Relaxed structures: InGa3N2Sb2

Films of InGa3N2Sb2 with (11-20) faces were cut to different thicknesses. Each has the bulk's composition, and bare surfaces. Indices refer to the conventional cell of the ordered crystal (R3m). The in-plane lattice was held at the bulk's, and all atoms relaxed.

InGa3N2Sb2 (R3m), relaxed in r2SCAN:
{"group": "R3m", "cell": {"a": 3.837, "c": 38.746}, "sites": [["Ga", "3a", 0, 0, 0.016], ["Ga", "3a", 0, 0, 0.2482], ["Ga", "3a", 0, 0, 0.4819], ["In", "3a", 0, 0, 0.7499], ["N", "3a", 0, 0, 0.4326], ["N", "3a", 0, 0, 0.6941], ["Sb", "3a", 0, 0, 0.1812], ["Sb", "3a", 0, 0, 0.9462]]}

InGa3N2Sb2 (R3m), relaxed in PBEsol:
{"group": "R3m", "cell": {"a": 3.784, "c": 39.252}, "sites": [["Ga", "3a", 0, 0, 0.5193], ["Ga", "3a", 0, 0, 0.7523], ["Ga", "3a", 0, 0, 0.9828], ["In", "3a", 0, 0, 0.2506], ["N", "3a", 0, 0, 0.3059], ["N", "3a", 0, 0, 0.5677], ["Sb", "3a", 0, 0, 0.0527], ["Sb", "3a", 0, 0, 0.8186]]}

InGa3N2Sb2 (R3m), relaxed in r2SCAN+D4:
{"group": "R3m", "cell": {"a": 3.818, "c": 38.635}, "sites": [["Ga", "3a", 0, 0, 0.5182], ["Ga", "3a", 0, 0, 0.7518], ["Ga", "3a", 0, 0, 0.9839], ["In", "3a", 0, 0, 0.2502], ["N", "3a", 0, 0, 0.306], ["N", "3a", 0, 0, 0.5675], ["Sb", "3a", 0, 0, 0.0537], ["Sb", "3a", 0, 0, 0.8188]]}

The (11-20) surface of InGa3N2Sb2 (R3m), 3.8 Å film, relaxed in r2SCAN:
16
Lattice="13.1046 -0.0571 0 -1.0948 6.5547 0 0 0 14.8923" pbc="T T F"
Sb 5.497 1.556 5.805
Sb 1.593 3.825 5.933
Ga 3.095 1.861 6.935
N 8.822 -0.016 7.038
Ga 12.356 3.646 7.212
Ga 5.889 6.474 7.301
In 9.126 5.08 7.432
N 11.215 5.162 7.363
In 9.674 1.803 7.461
N 11.762 1.884 7.529
Ga 6.436 3.196 7.591
Ga 12.904 0.368 7.68
N 8.275 3.261 7.854
Ga 2.548 5.139 7.957
Sb 2.141 0.547 8.959
Sb 4.949 4.833 9.088

The (11-20) surface of InGa3N2Sb2 (R3m), 3.8 Å film, relaxed in PBEsol:
16
Lattice="13.2651 0.0005 0 -1.0798 6.4649 0 0 0 14.8923" pbc="T T F"
Sb 5.562 1.568 5.822
Sb 1.607 3.749 5.931
N 8.935 0.031 7.001
Ga 3.157 1.849 6.976
Ga 12.52 3.654 7.216
Ga 6.014 6.425 7.299
In 9.269 5.06 7.422
N 11.356 5.143 7.355
In 9.809 1.827 7.47
N 11.895 1.911 7.537
Ga 6.554 3.193 7.593
Ga 13.06 0.421 7.677
N 8.395 3.263 7.891
Ga 2.618 5.082 7.917
Sb 2.147 0.516 8.961
Sb 5.022 4.8 9.07

The (11-20) surface of InGa3N2Sb2 (R3m), 5.7 Å film, relaxed in r2SCAN:
24
Lattice="13.1046 -0.0571 0 -1.0948 6.5547 0 0 0 16.7845" pbc="T T F"
Sb 5.76 2.258 5.899
Sb 1.449 3.78 5.905
Ga 3.155 1.871 6.48
Ga 7.159 0.179 6.619
N 9.017 0.231 6.719
N 11.156 5.005 6.848
In 9.047 5.03 6.873
Ga 12.123 3.354 6.987
Sb 2.24 0.307 8.392
In 9.553 1.582 8.392
N 11.693 2.051 8.392
Ga 6.505 3.061 8.392
N 8.414 3.503 8.392
Ga 2.283 4.487 8.392
Sb 4.895 5.153 8.392
Ga 11.657 6.09 8.392
Ga 12.123 3.354 9.797
In 9.047 5.03 9.911
N 11.156 5.005 9.936
N 9.017 0.231 10.066
Ga 7.159 0.179 10.166
Ga 3.155 1.871 10.305
Sb 5.76 2.258 10.885
Sb 1.449 3.78 10.88

The (11-20) surface of InGa3N2Sb2 (R3m), 5.7 Å film, relaxed in PBEsol:
24
Lattice="13.2651 0.0005 0 -1.0798 6.4649 0 0 0 16.7845" pbc="T T F"
Sb 5.829 2.276 5.93
Sb 1.469 3.769 5.927
Ga 3.211 1.885 6.527
Ga 7.261 0.195 6.623
N 9.124 0.251 6.71
In 9.193 4.975 6.873
N 11.302 5.012 6.873
Ga 12.295 3.378 7.008
Sb 2.237 0.306 8.392
In 9.687 1.565 8.392
N 11.879 1.953 8.392
Ga 6.641 3.004 8.392
N 8.55 3.464 8.392
Ga 2.35 4.414 8.392
Sb 4.981 5.078 8.392
Ga 11.728 6.239 8.392
Ga 12.295 3.378 9.777
In 9.193 4.975 9.911
N 11.302 5.012 9.911
N 9.124 0.251 10.074
Ga 7.261 0.195 10.161
Ga 3.211 1.885 10.257
Sb 5.829 2.276 10.854
Sb 1.469 3.769 10.857

The (11-20) surface of InGa3N2Sb2 (R3m), 7.6 Å film, relaxed in r2SCAN:
32
Lattice="13.1046 -0.0571 0 -1.0948 6.5547 0 0 0 18.6768" pbc="T T F"
Sb 5.766 2.244 5.696
Sb 1.349 3.758 5.739
Ga 3.147 1.969 6.426
Ga 7.185 0.254 6.61
N 9.047 0.255 6.787
N 11.147 4.995 7.12
In 9.053 5.054 7.08
Ga 12.182 3.394 7.199
Ga 2.396 4.679 8.021
Ga 6.505 3.109 8.161
Sb 2.232 0.386 8.333
Sb 4.979 5.209 8.317
In 9.539 1.584 8.393
N 8.406 3.503 8.444
N 11.701 2.022 8.47
Ga 11.649 6.205 8.5
N 8.953 0.225 10.233
Ga 12.196 2.927 10.177
N 11.154 5.299 10.207
Sb 1.684 3.663 10.344
In 8.992 4.861 10.284
Sb 5.527 1.932 10.36
Ga 5.958 6.386 10.516
Ga 2.944 1.402 10.656
Ga 12.729 0.117 11.478
N 11.694 1.718 11.557
In 9.6 1.777 11.597
N 8.5 3.533 11.89
Ga 6.638 3.531 12.066
Ga 2.599 5.246 12.251
Sb 1.896 0.48 12.938
Sb 5.218 5.521 12.981

The (11-20) surface of InGa3N2Sb2 (R3m), 7.6 Å film, relaxed in PBEsol:
32
Lattice="13.2651 0.0005 0 -1.0798 6.4649 0 0 0 18.6768" pbc="T T F"
Sb 5.835 2.253 5.726
Sb 1.372 3.745 5.762
Ga 3.203 1.99 6.471
Ga 7.281 0.265 6.628
N 9.152 0.275 6.775
In 9.196 5.006 7.093
Ga 12.363 3.405 7.234
N 11.292 4.997 7.175
Ga 2.461 4.619 8.034
Ga 6.634 3.061 8.168
Sb 2.235 0.396 8.341
Sb 5.061 5.142 8.335
In 9.679 1.573 8.391
N 11.878 1.954 8.462
N 8.537 3.465 8.454
Ga 11.739 6.346 8.475
N 9.077 0.233 10.223
Ga 12.279 3.113 10.202
N 11.338 5.186 10.215
Sb 5.601 1.91 10.341
Sb 1.695 3.629 10.336
In 9.139 4.805 10.286
Ga 6.094 6.294 10.509
Ga 3.001 1.387 10.643
Ga 12.903 0.173 11.442
N 11.832 1.764 11.502
In 9.736 1.773 11.584
N 8.612 3.507 11.902
Ga 6.741 3.497 12.049
Ga 2.664 5.222 12.205
Sb 1.912 0.513 12.914
Sb 5.295 5.486 12.951

The (11-20) surface of InGa3N2Sb2 (R3m), 9.5 Å film, relaxed in r2SCAN:
40
Lattice="13.1046 -0.0571 0 -1.0948 6.5547 0 0 0 20.5691" pbc="T T F"
Sb 5.855 2.339 5.653
Sb 1.264 3.756 5.744
Ga 3.182 2.03 6.3
Ga 7.246 0.297 6.491
N 9.081 0.275 6.835
In 9.09 5.073 7.105
N 11.167 4.989 7.297
Ga 12.187 3.395 7.366
Ga 2.353 4.724 7.976
Sb 2.186 0.417 8.114
Ga 6.554 3.161 8.141
Sb 4.964 5.23 8.127
In 9.496 1.545 8.535
N 8.45 3.524 8.502
N 11.709 1.864 8.553
Ga 11.557 6.377 8.586
N 8.941 0.256 10.285
Ga 3.071 1.499 10.285
Sb 5.612 2.016 10.285
Ga 12.337 2.41 10.285
Sb 1.604 3.654 10.285
In 8.985 4.836 10.285
N 10.987 5.733 10.285
Ga 5.937 6.428 10.285
In 9.496 1.545 12.034
N 11.709 1.864 12.016
Ga 11.557 6.377 11.983
N 8.45 3.524 12.067
Ga 6.554 3.161 12.428
Sb 4.964 5.23 12.442
Sb 2.186 0.417 12.455
Ga 2.353 4.724 12.594
Ga 12.187 3.395 13.203
N 11.167 4.989 13.272
In 9.09 5.073 13.464
N 9.081 0.275 13.734
Ga 7.246 0.297 14.079
Ga 3.182 2.03 14.269
Sb 1.264 3.756 14.825
Sb 5.855 2.339 14.916

The (11-20) surface of InGa3N2Sb2 (R3m), 9.5 Å film, relaxed in PBEsol:
40
Lattice="13.2651 0.0005 0 -1.0798 6.4649 0 0 0 20.5691" pbc="T T F"
Sb 5.923 2.376 5.705
Sb 1.288 3.749 5.779
Ga 3.239 2.058 6.349
Ga 7.344 0.319 6.492
N 9.185 0.307 6.83
In 9.228 5.032 7.11
N 11.31 4.988 7.277
Ga 12.355 3.408 7.378
Ga 2.424 4.666 8.002
Sb 2.185 0.427 8.115
Sb 5.043 5.183 8.141
Ga 6.678 3.127 8.165
In 9.63 1.552 8.534
N 8.574 3.502 8.512
N 11.856 1.868 8.564
Ga 11.691 6.357 8.597
N 9.071 0.277 10.285
Ga 3.119 1.461 10.285
Sb 5.674 2.005 10.285
Ga 12.456 2.529 10.285
Sb 1.63 3.61 10.285
In 9.138 4.791 10.285
N 11.182 5.597 10.285
Ga 6.083 6.352 10.285
In 9.63 1.552 12.035
N 11.856 1.868 12.005
Ga 11.691 6.357 11.972
N 8.574 3.502 12.057
Ga 6.678 3.127 12.404
Sb 5.043 5.183 12.428
Sb 2.185 0.427 12.454
Ga 2.424 4.666 12.567
Ga 12.355 3.408 13.191
N 11.31 4.988 13.292
In 9.228 5.032 13.459
N 9.185 0.307 13.739
Ga 7.344 0.319 14.077
Ga 3.239 2.058 14.22
Sb 1.288 3.749 14.79
Sb 5.923 2.376 14.864

The (11-20) surface of InGa3N2Sb2 (R3m), 9.5 Å film, relaxed in r2SCAN+D4:
40
Lattice="13.063 -0.0532 0 -1.0895 6.5231 0 0 0 20.5691" pbc="T T F"
Sb 5.838 2.341 5.658
Sb 1.258 3.744 5.744
Ga 3.174 2.028 6.309
Ga 7.218 0.298 6.494
N 9.052 0.277 6.836
In 9.063 5.045 7.103
N 11.136 4.968 7.297
Ga 12.154 3.376 7.368
Ga 2.344 4.7 7.979
Sb 2.177 0.42 8.117
Ga 6.533 3.146 8.147
Sb 4.945 5.208 8.134
In 9.467 1.537 8.539
N 8.425 3.507 8.508
N 11.676 1.851 8.558
Ga 11.522 6.352 8.59
N 8.917 0.252 10.285
Ga 3.059 1.491 10.285
Sb 5.591 2.008 10.285
Ga 12.291 2.426 10.285
Sb 1.596 3.644 10.285
In 8.964 4.809 10.285
N 10.968 5.684 10.285
Ga 5.921 6.395 10.285
In 9.467 1.537 12.03
N 11.676 1.851 12.011
Ga 11.522 6.352 11.979
N 8.425 3.507 12.061
Ga 6.533 3.146 12.422
Sb 4.945 5.208 12.435
Sb 2.177 0.42 12.452
Ga 2.344 4.7 12.59
Ga 12.154 3.376 13.201
N 11.136 4.968 13.272
In 9.063 5.045 13.466
N 9.052 0.277 13.733
Ga 7.218 0.298 14.075
Ga 3.174 2.028 14.26
Sb 1.258 3.744 14.825
Sb 5.838 2.341 14.911
